Relaxed structures: VS2

In VS2, one S atom in 18 was replaced by P or Te. All runs used one cell of 27 atoms, in which the atoms and the lattice relaxed.

P substituting for S in VS2 (P-3m1), 1 in 18, relaxed in r2SCAN+D3(BJ) (VASP):
{"group": "R3m", "cell": {"a": 9.524, "c": 17.251}, "sites": [["P", "3a", 0, 0, 0.6428], ["S", "3a", 0, 0, 0.3063], ["S", "3a", 0, 0, 0.9721], ["S", "9b", 0.2215, 0.1107, 0.805], ["S", "9b", 0.2221, 0.4442, 0.1383], ["S", "9b", 0.2221, 0.1111, 0.1384], ["S", "18c", 0.0012, 0.3342, 0.3059], ["V", "9b", 0.1097, 0.2193, 0.5551], ["V", "9b", 0.1103, 0.2207, 0.2224], ["V", "9b", 0.1104, 0.5552, 0.5553]]}

P substituting for S in VS2 (P-3m1), 1 in 18, relaxed in PBE+D3(BJ) (VASP):
{"group": "R3m", "cell": {"a": 9.413, "c": 16.572}, "sites": [["P", "3a", 0, 0, 0.6485], ["S", "3a", 0, 0, 0.3107], ["S", "3a", 0, 0, 0.9765], ["S", "9b", 0.2205, 0.1102, 0.8001], ["S", "9b", 0.222, 0.111, 0.1337], ["S", "9b", 0.2221, 0.111, 0.4672], ["S", "18c", 0.0013, 0.3342, 0.3105], ["V", "9b", 0.1096, 0.5548, 0.5554], ["V", "9b", 0.1104, 0.2207, 0.2222], ["V", "9b", 0.1105, 0.221, 0.5552]]}

Te substituting for S in VS2 (P-3m1), 1 in 18, relaxed in r2SCAN+D3(BJ) (VASP):
{"group": "R3m", "cell": {"a": 9.606, "c": 17.621}, "sites": [["S", "3a", 0, 0, 0.3036], ["S", "3a", 0, 0, 0.9691], ["S", "9b", 0.2184, 0.1092, 0.8048], ["S", "9b", 0.219, 0.1095, 0.4774], ["S", "9b", 0.2222, 0.4444, 0.8052], ["S", "18c", 0.0044, 0.3351, 0.9704], ["Te", "3a", 0, 0, 0.6554], ["V", "9b", 0.0896, 0.5448, 0.2211], ["V", "9b", 0.1082, 0.2164, 0.2201], ["V", "9b", 0.1111, 0.2221, 0.8879]]}

Te substituting for S in VS2 (P-3m1), 1 in 18, relaxed in PBE+D3(BJ) (VASP):
{"group": "R3m", "cell": {"a": 9.485, "c": 17.094}, "sites": [["S", "3a", 0, 0, 0.3075], ["S", "3a", 0, 0, 0.973], ["S", "9b", 0.2192, 0.1096, 0.8018], ["S", "9b", 0.2195, 0.1098, 0.4724], ["S", "9b", 0.222, 0.111, 0.1347], ["S", "18c", 0.0041, 0.3353, 0.9742], ["Te", "3a", 0, 0, 0.6598], ["V", "9b", 0.0941, 0.547, 0.2208], ["V", "9b", 0.1086, 0.2172, 0.2204], ["V", "9b", 0.1103, 0.5551, 0.5547]]}
